TaPd2Ga (P4/mmm)

This crystal was modelled from TaPd2Zn (P4/mmm) by replacing Zn by Ga.

We optimised the atoms and lattice with plane-wave r2SCAN in our DFT code, keeping the symmetry. For comparison we relaxed it with PBEsol (our DFT code).

Computing times, on virtual CPUs of a shared AMD EPYC server
Method | k-points | One run
r2SCAN (our DFT code) | 12×12×5 | 33 s on 1 CPU
PBEsol (our DFT code) | 12×12×5 | 22 s on 1 CPU
OFR2 (VASP) | 12×12×5 | not given
One run is the wall time to compute the 4-atom cell from scratch, at fixed geometry with those k-points, plus any analysis of its bands, orbitals and charges, which differs between methods.

The plasma energy is the unscreened one, from the bands' slopes on the Fermi surface, which was sampled on a fine grid of its own, and not on the k-mesh. It is not the plasmon's energy, which is shifted by transitions between bands. Among metals that have been measured, Drude fits to optical data mostly come within 10% of such values for simple and noble metals. They are up to about 40% lower for transition metals and their compounds, and lower still for strongly correlated ones. The mean over directions is a root mean square. Spin-orbit coupling can matter with Ta: in tests on metals with 5d elements, it lowered the plasma energy by 5% typically and 17% at most. The resistivity is only the part that phonons cause in a perfect, ordered crystal, by the Boltzmann equation with harmonic phonons and no thermal expansion. In tests, half of 74 compounds measured 1.1 to 2 times r2SCAN's value, or 1.2 to 2.1 times PBEsol's, in part from their defects. A quarter measured more, carbides often several times as much, and a few about a third less than was computed. Spin-orbit coupling is left out, and can matter with Ta: in tests with Ta, W, Re, Ir and Pt, leaving it out put the resistivity 4 to 36% low. The mean over directions is the inverse of the mean conductivity, and is near a polycrystal's value.

Tetragonal, P4/mmm (No. 123), with a = 2.890 Å, c = 7.284 Å
Ga 1b (0, 0, 1/2)
Pd 2h (1/2, 1/2, 0.272)
Ta 1a (0, 0, 0)

Property | r2SCAN | PBEsol
Formation energy (eV/atom) | −0.429 | −0.469
Volume per atom (Å³) | 15.21 | 14.97
Resistivity from phonons at 300 K (mean over directions), in μΩ cm | 17.6 | 17.3
Drude plasma energy (mean over directions), in eV | 6.09 | 6.01

It has no band gap in r2SCAN, and the states at the Fermi level are mainly Ta d and Pd d.

At 0 K, r2SCAN finds no imaginary vibration in a supercell of 200 atoms.